MnRu5 (P2/m)

This crystal was built from MnIr5 (P2/m) by replacing Ir by Ru.

Method
GPAW relaxed the cell in PBEsol, with GPAW's PBE PAW data sets, plane waves to 550 eV, Gaussian smearing of 0.1 eV. That geometry also served for r2SCAN (VASP) and TASK (VASP). A copy was also relaxed with the machine-learned potential PET-OMat-S.

Computing times, on virtual CPUs of a shared Intel Xeon server
Method | k-points | One run
PBEsol (GPAW) | 7×13×5 | 5.4 min on 8 CPUs
r2SCAN (VASP) | 7×13×5 | not given
TASK (VASP) | 7×13×5 | not given
PET-OMat-S | n/a | under 1 s on 1 CPU
PBEsol+DMFT (w2dynamics) | 14×8×6 | not given
One run is the wall time to compute the 6-atom cell from scratch, at fixed geometry with those k-points, plus any analysis of its bands, orbitals and charges, which differs between methods. DMFT's k-points and times are for primitive cells, which can have fewer atoms, and one run covers its bands and all the iterations of its loop.

The formation energy's elemental references include antiferromagnetic fcc Mn. TASK is a meta-GGA for band gaps, whose exchange depends strongly on the kinetic energy density, with LDA correlation. The density of states is a broadened average over interpolated bands, and can be 20% or more from the value at the Fermi level itself. The spins were started parallel, and another order may lie lower.

Structure
The crystal is monoclinic (P2/m). Its primitive cell in POSCAR format:
MnRu5
1.0
4.5687 0 0.0111
0 2.6478 0
-0.0351 0 6.46
Mn Ru
1 5
Direct
0 0 0
0.5 0.5 0
0.3304 0 0.6686
0.6696 0 0.3314
0.1631 0.5 0.3274
0.8369 0.5 0.6726

Properties
Property | Method and value
Formation energy (eV/atom) | PBEsol gives 0.110, PET-OMat-S gives 0.104
Spin moment per atom (μB) | PBEsol gives 0.20, r2SCAN gives 0.27, TASK gives 0.29
Volume per atom (Å³) | PBEsol gives 13.02, PET-OMat-S gives 13.54
Bulk modulus (GPa) | PET-OMat-S gives 204
Density of states within 0.4 eV of E_F (states/eV per atom) | PBEsol gives 1.11, r2SCAN gives 0.97, TASK gives 0.92

It has no band gap in PBEsol, and the states at the Fermi level are mainly Ru d. Dynamical mean-field theory (PBEsol+DMFT in w2dynamics; U = 6 eV and J = 0.76 eV on Mn d; U = 4.7 eV and J = 0.62 eV on Ru d) describes the paramagnet at 600 K. Such results depend on U and J. The paramagnet is a metal whose quasiparticles are damped, so its mass enhancement is rough. It has a mass enhancement of 2.0 and unscreened d moments of up to 1.7 μB.

Stability
At 0 K, PET-OMat-S finds no imaginary vibration in a supercell of 48 atoms. In PBEsol it is unstable against its elements.